Relaxed structures: RhAu2Zn3

In RhAu2Zn3, a fraction x of the Au atoms was replaced by Cd. Every composition used one cell of 12 atoms with 4 of these sites, and the atoms and the lattice relaxed.

RhAu2Zn3 (P4/mmm), relaxed in SOGGA (VASP):
{"group": "P4/mmm", "cell": {"a": 2.969, "c": 9.808}, "sites": [["Au", "2g", 0, 0, 0.3231], ["Rh", "1a", 0, 0, 0], ["Zn", "1d", 0.5, 0.5, 0.5], ["Zn", "2h", 0.5, 0.5, 0.149]]}

RhAu2Zn3 (P4/mmm), relaxed in HISS (our DFT code):
{"group": "P4/mmm", "cell": {"a": 3.003, "c": 9.923}, "sites": [["Au", "2g", 0, 0, 0.3212], ["Rh", "1a", 0, 0, 0], ["Zn", "1d", 0.5, 0.5, 0.5], ["Zn", "2h", 0.5, 0.5, 0.1446]]}

Rh2CdAu3Zn6 (I4mm), relaxed in PBEsol (our DFT code):
{"group": "I4mm", "cell": {"a": 4.269, "c": 19.545}, "sites": [["Au", "2a", 0, 0, 0.339], ["Au", "2a", 0, 0, 0.6618], ["Au", "2a", 0, 0, 0.8409], ["Cd", "2a", 0, 0, 0.1604], ["Rh", "2a", 0, 0, 0.4986], ["Rh", "2a", 0, 0, 0.9994], ["Zn", "4b", 0, 0.5, 0.0709], ["Zn", "4b", 0, 0.5, 0.254], ["Zn", "4b", 0, 0.5, 0.4251]]}

Rh2CdAu3Zn6 (I4mm), relaxed in SOGGA (VASP):
{"group": "I4mm", "cell": {"a": 4.254, "c": 19.457}, "sites": [["Au", "2a", 0, 0, 0.3392], ["Au", "2a", 0, 0, 0.6617], ["Au", "2a", 0, 0, 0.8406], ["Cd", "2a", 0, 0, 0.1607], ["Rh", "2a", 0, 0, 0.4986], ["Rh", "2a", 0, 0, 0.9992], ["Zn", "4b", 0, 0.5, 0.0714], ["Zn", "4b", 0, 0.5, 0.2539], ["Zn", "4b", 0, 0.5, 0.4247]]}

Rh2CdAu3Zn6 (I4mm), relaxed in r2SCAN+SOC (our DFT code):
{"group": "I4mm", "cell": {"a": 4.29, "c": 19.644}, "sites": [["Au", "2a", 0, 0, 0.3384], ["Au", "2a", 0, 0, 0.6621], ["Au", "2a", 0, 0, 0.8416], ["Cd", "2a", 0, 0, 0.1602], ["Rh", "2a", 0, 0, 0.4984], ["Rh", "2a", 0, 0, 0.9994], ["Zn", "4b", 0, 0.5, 0.0703], ["Zn", "4b", 0, 0.5, 0.2544], ["Zn", "4b", 0, 0.5, 0.4253]]}

Rh2CdAu3Zn6 (I4mm), relaxed in HSE06 (our DFT code):
{"group": "I4mm", "cell": {"a": 4.319, "c": 19.795}, "sites": [["Au", "2a", 0, 0, 0.3395], ["Au", "2a", 0, 0, 0.6619], ["Au", "2a", 0, 0, 0.8416], ["Cd", "2a", 0, 0, 0.1595], ["Rh", "2a", 0, 0, 0.4984], ["Rh", "2a", 0, 0, 0.9992], ["Zn", "4b", 0, 0.5, 0.069], ["Zn", "4b", 0, 0.5, 0.2547], ["Zn", "4b", 0, 0.5, 0.4262]]}

RhCdAuZn3 (I4/mmm), relaxed in PBEsol (our DFT code):
{"group": "I4/mmm", "cell": {"a": 4.318, "c": 19.407}, "sites": [["Au", "4e", 0, 0, 0.3391], ["Cd", "4e", 0, 0, 0.1591], ["Rh", "2a", 0, 0, 0], ["Rh", "2b", 0, 0, 0.5], ["Zn", "4d", 0, 0.5, 0.25], ["Zn", "8g", 0, 0.5, 0.0714]]}

RhCdAuZn3 (I4/mmm), relaxed in SOGGA (VASP):
{"group": "I4/mmm", "cell": {"a": 4.307, "c": 19.297}, "sites": [["Au", "4e", 0, 0, 0.3391], ["Cd", "4e", 0, 0, 0.1594], ["Rh", "2a", 0, 0, 0], ["Rh", "2b", 0, 0, 0.5], ["Zn", "4d", 0, 0.5, 0.25], ["Zn", "8g", 0, 0.5, 0.0718]]}

RhCdAuZn3 (I4/mmm), relaxed in r2SCAN+SOC (our DFT code):
{"group": "I4/mmm", "cell": {"a": 4.336, "c": 19.555}, "sites": [["Au", "4e", 0, 0, 0.3382], ["Cd", "4e", 0, 0, 0.1586], ["Rh", "2a", 0, 0, 0], ["Rh", "2b", 0, 0, 0.5], ["Zn", "4d", 0, 0.5, 0.25], ["Zn", "8g", 0, 0.5, 0.0709]]}

RhCdAuZn3 (I4/mmm), relaxed in HISS (our DFT code):
{"group": "I4/mmm", "cell": {"a": 4.343, "c": 19.7}, "sites": [["Au", "4e", 0, 0, 0.3388], ["Cd", "4e", 0, 0, 0.1579], ["Rh", "2a", 0, 0, 0], ["Rh", "2b", 0, 0, 0.5], ["Zn", "4d", 0, 0.5, 0.25], ["Zn", "8g", 0, 0.5, 0.0697]]}

RhCdAuZn3 (I4/mmm), relaxed in HSE06 (our DFT code):
{"group": "I4/mmm", "cell": {"a": 4.359, "c": 19.796}, "sites": [["Au", "4e", 0, 0, 0.3389], ["Cd", "4e", 0, 0, 0.158], ["Rh", "2a", 0, 0, 0], ["Rh", "2b", 0, 0, 0.5], ["Zn", "4d", 0, 0.5, 0.25], ["Zn", "8g", 0, 0.5, 0.0697]]}

Rh2Cd3AuZn6 (I4mm), unstable to distortion according to a learned potential, relaxed in PBEsol (our DFT code):
{"group": "I4mm", "cell": {"a": 4.395, "c": 19.259}, "sites": [["Au", "2a", 0, 0, 0.8407], ["Cd", "2a", 0, 0, 0.1594], ["Cd", "2a", 0, 0, 0.3428], ["Cd", "2a", 0, 0, 0.6598], ["Rh", "2a", 0, 0, 0.4983], ["Rh", "2a", 0, 0, 0], ["Zn", "4b", 0, 0.5, 0.0669], ["Zn", "4b", 0, 0.5, 0.2541], ["Zn", "4b", 0, 0.5, 0.4285]]}

Rh2Cd3AuZn6 (I4mm), unstable to distortion according to a learned potential, relaxed in SOGGA (VASP):
{"group": "I4mm", "cell": {"a": 4.382, "c": 19.133}, "sites": [["Au", "2a", 0, 0, 0.8405], ["Cd", "2a", 0, 0, 0.1596], ["Cd", "2a", 0, 0, 0.3424], ["Cd", "2a", 0, 0, 0.6601], ["Rh", "2a", 0, 0, 0.4985], ["Rh", "2a", 0, 0, 0.9997], ["Zn", "4b", 0, 0.5, 0.0675], ["Zn", "4b", 0, 0.5, 0.254], ["Zn", "4b", 0, 0.5, 0.428]]}

Rh2Cd3AuZn6 (I4mm), unstable to distortion according to a learned potential, relaxed in r2SCAN+SOC (our DFT code):
{"group": "I4mm", "cell": {"a": 4.411, "c": 19.465}, "sites": [["Au", "2a", 0, 0, 0.8404], ["Cd", "2a", 0, 0, 0.1595], ["Cd", "2a", 0, 0, 0.3432], ["Cd", "2a", 0, 0, 0.6596], ["Rh", "2a", 0, 0, 0], ["Rh", "2a", 0, 0, 0.4981], ["Zn", "4b", 0, 0.5, 0.066], ["Zn", "4b", 0, 0.5, 0.2546], ["Zn", "4b", 0, 0.5, 0.429]]}

Rh2Cd3AuZn6 (I4mm), unstable to distortion according to a learned potential, relaxed in HSE06 (our DFT code):
{"group": "I4mm", "cell": {"a": 4.427, "c": 19.846}, "sites": [["Au", "2a", 0, 0, 0.8411], ["Cd", "2a", 0, 0, 0.1589], ["Cd", "2a", 0, 0, 0.3441], ["Cd", "2a", 0, 0, 0.6591], ["Rh", "2a", 0, 0, 0.4979], ["Rh", "2a", 0, 0, 0.9998], ["Zn", "4b", 0, 0.5, 0.0644], ["Zn", "4b", 0, 0.5, 0.2549], ["Zn", "4b", 0, 0.5, 0.4303]]}

RhCd2Zn3 (P4/mmm), relaxed in r2SCAN (our DFT code):
{"group": "P4/mmm", "cell": {"a": 3.187, "c": 9.56}, "sites": [["Cd", "2g", 0, 0, 0.3171], ["Rh", "1a", 0, 0, 0], ["Zn", "1d", 0.5, 0.5, 0.5], ["Zn", "2h", 0.5, 0.5, 0.1346]]}

RhCd2Zn3 (P4/mmm), relaxed in PBEsol (our DFT code):
{"group": "P4/mmm", "cell": {"a": 3.172, "c": 9.464}, "sites": [["Cd", "2g", 0, 0, 0.3172], ["Rh", "1a", 0, 0, 0], ["Zn", "1d", 0.5, 0.5, 0.5], ["Zn", "2h", 0.5, 0.5, 0.136]]}

RhCd2Zn3 (P4/mmm), relaxed in SOGGA (VASP):
{"group": "P4/mmm", "cell": {"a": 3.159, "c": 9.428}, "sites": [["Cd", "2g", 0, 0, 0.3176], ["Rh", "1a", 0, 0, 0], ["Zn", "1d", 0.5, 0.5, 0.5], ["Zn", "2h", 0.5, 0.5, 0.1368]]}

RhCd2Zn3 (P4/mmm), relaxed in r2SCAN+SOC (our DFT code):
{"group": "P4/mmm", "cell": {"a": 3.186, "c": 9.562}, "sites": [["Cd", "2g", 0, 0, 0.3171], ["Rh", "1a", 0, 0, 0], ["Zn", "1d", 0.5, 0.5, 0.5], ["Zn", "2h", 0.5, 0.5, 0.1346]]}

RhCd2Zn3 (P4/mmm), relaxed in HISS (our DFT code):
{"group": "P4/mmm", "cell": {"a": 3.175, "c": 9.746}, "sites": [["Cd", "2g", 0, 0, 0.3155], ["Rh", "1a", 0, 0, 0], ["Zn", "1d", 0.5, 0.5, 0.5], ["Zn", "2h", 0.5, 0.5, 0.1322]]}

RhCd2Zn3 (P4/mmm), relaxed in HSE06 (our DFT code):
{"group": "P4/mmm", "cell": {"a": 3.192, "c": 9.782}, "sites": [["Cd", "2g", 0, 0, 0.3153], ["Rh", "1a", 0, 0, 0], ["Zn", "1d", 0.5, 0.5, 0.5], ["Zn", "2h", 0.5, 0.5, 0.132]]}
